Hf2FeIr5B2 (P4/mbm)

The starting structure is that of Sc2Ir5CuB2 (P4/mbm), with Cu replaced by Fe, and Sc replaced by Hf.

VASP relaxed the atoms and the lattice in PBE, with PBE PAW potentials (B, Fe_pv, Hf_pv, Ir), a 520 eV cutoff, Gaussian smearing of 0.1 eV and 3×3×8 k-points along the computed cell's own vectors. The spins are collinear and spin–orbit coupling is left out, so no moment has an orbital part. An atom's moment is the part within a sphere round it, so the atoms' moments needn't add up to the cell's. In a test, such moments on V to Ni lay typically 0.2 to 0.4 μB from measured ordered moments. In a test, a search of spin orders like the one below ended with antiparallel spins for three in four known antiferromagnets, and with parallel ones for seven in eight ferromagnets.

Computing times, on virtual CPUs of a shared server
Method | k-points | Work | Runs | Total CPU time
PBE (VASP) | 3×3×8 | 1 cell of 20 atoms, relaxed | 3 | 62 min
A total includes any relaxation, mostly from another method's geometry, and further runs for band edges, spin states, other properties or references, whose cells and meshes can differ.

The PBE formation energy is against the pure elements, each relaxed by the same method, and has no fitted corrections. In a test on known compounds, such values lay typically 0.05 eV per atom from measured enthalpies, and over 0.18 in one case of ten. It doesn't show whether the crystal is stable against other compounds.

The crystal is tetragonal (P4/mbm). Its 20-atom cell in POSCAR format:
Hf2FeIr5B2
1.0
9.1298 0 0
0 9.1298 0
0 0 3.286
B Fe Hf Ir
4 2 4 10
Direct
0.1233 0.6233 0
0.8767 0.3767 0
0.6233 0.8767 0
0.3767 0.1233 0
0 0 0
0.5 0.5 0
0.6775 0.1775 0
0.3225 0.8225 0
0.1775 0.3225 0
0.8225 0.6775 0
0.2139 0.0715 0.5
0.7861 0.9285 0.5
0.0715 0.7861 0.5
0.7139 0.4285 0.5
0.9285 0.2139 0.5
0.2861 0.5715 0.5
0.5715 0.7139 0.5
0.4285 0.2861 0.5
0.5 0 0.5
0 0.5 0.5

Spin moments in μB, in the same order of atoms:
PBE: 0.00 0.00 0.00 0.00 2.94 2.94 −0.02 −0.02 −0.02 −0.02 0.14 0.14 0.14 0.14 0.14 0.14 0.14 0.14 0.04 0.04

Property | Method and value
Net spin moment of the 20-atom cell | PBE gives 7.13 μB
Formation energy | PBE gives −0.692 eV/atom
Volume | PBE gives 13.70 Å³ per atom

In PBE the state given has parallel spins, and no gap or one of under 0.1 eV. Its spins started with sizes of 3 μB on Fe. The crystal was first relaxed from a start with parallel spins, and one other pattern of signs was then tried at that geometry. The first state is the one given. The other had antiparallel spins that cancel, and lay 36 meV per atom of Fe above it. An order that wasn't tried may lie lower. The relaxation kept the symmetry of the atoms and their starting spins. Any distortions of under 0.02 Å were then averaged out.